Ba2PtNiSb2 (P-6m2)

Ba2PtNiSb2 was modelled from Ba2PdNiSb2 (P-6m2) by replacing Pd by Pt.

We optimised the atoms and lattice with plane-wave PBEsol in our DFT code, keeping the symmetry. For comparison we relaxed it with the hybrid HSE06 (our DFT code) and the machine-learned potential MACE-MPA-0.

Computing times, on virtual CPUs of a shared AMD EPYC server
Method | k-points | One run
PBEsol (our DFT code) | 10×10×4 | 96 s on 1 CPU
r2SCAN (our DFT code) | 10×10×4 | 98 s on 1 CPU
HSE06 (our DFT code) | 8×8×3 | 79 s on 8 CPUs
MACE-MPA-0 | n/a | under 1 s on 1 CPU
PBEsol+DMFT (w2dynamics) | 10×10×4 | not given
One run is the wall time to compute the 6-atom cell from scratch, at fixed geometry with those k-points, plus any analysis of its bands, orbitals and charges, which differs between methods. DMFT's k-points and times are for primitive cells, which can have fewer atoms, and one run covers its bands and all the iterations of its loop.

HSE06 tends to make a metal's bands too wide and its moments too large, so a GGA is often nearer to measurement. The density of states is a broadened average over interpolated bands, and can be 20% or more from the value at the Fermi level itself. The spins were started parallel, and another order may lie lower.

The crystal is hexagonal (P-6m2). Its primitive cell in extended XYZ format, in Å:
6
Lattice="-2.2327 3.8671 0 -2.2327 -3.8671 0 0 0 9.7604" pbc="T T T"
Ni -2.233 -1.289 0
Pt -2.233 1.289 4.88
Sb -2.233 -1.289 4.88
Sb -2.233 1.289 0
Ba 0 0 2.422
Ba 0 0 7.339

Formation energy (eV/atom): PBEsol gives −0.760, HSE06 gives −0.892, MACE-MPA-0 gives −0.766
Spin moment per atom (μB): PBEsol gives 0.04, HSE06 gives 0.06
Volume per atom (Å³): PBEsol gives 28.09, HSE06 gives 29.09, MACE-MPA-0 gives 29.41
Bulk modulus (GPa): PBEsol gives 61, MACE-MPA-0 gives 50
Density of states at E_F (states/eV per atom): PBEsol gives 0.93, HSE06 gives 0.57

It has no band gap in PBEsol, and the states at the Fermi level are mainly Sb p and Ni d. It has none in HSE06 either. GAM in the program VASP disagrees on the formation energy, giving −0.502 eV/atom. The hybrid HSE06 in the program VASP has no result, as it failed a test of convergence. Dynamical mean-field theory (PBEsol+DMFT in w2dynamics; U = 8.5 eV and J = 0.93 eV on Ni d; a static U of 2 eV on Sb p) describes the paramagnet at 600 K. Such results depend on U and J, and some true Mott insulators stay metals. The paramagnet is a Fermi liquid. It has a mass enhancement of 2.2 and no large unscreened d moment.

At 0 K, PBEsol finds no imaginary vibration at the zone centre, though HSE06 finds it unstable, with imaginary vibration at the zone centre (down to 74i cm⁻¹).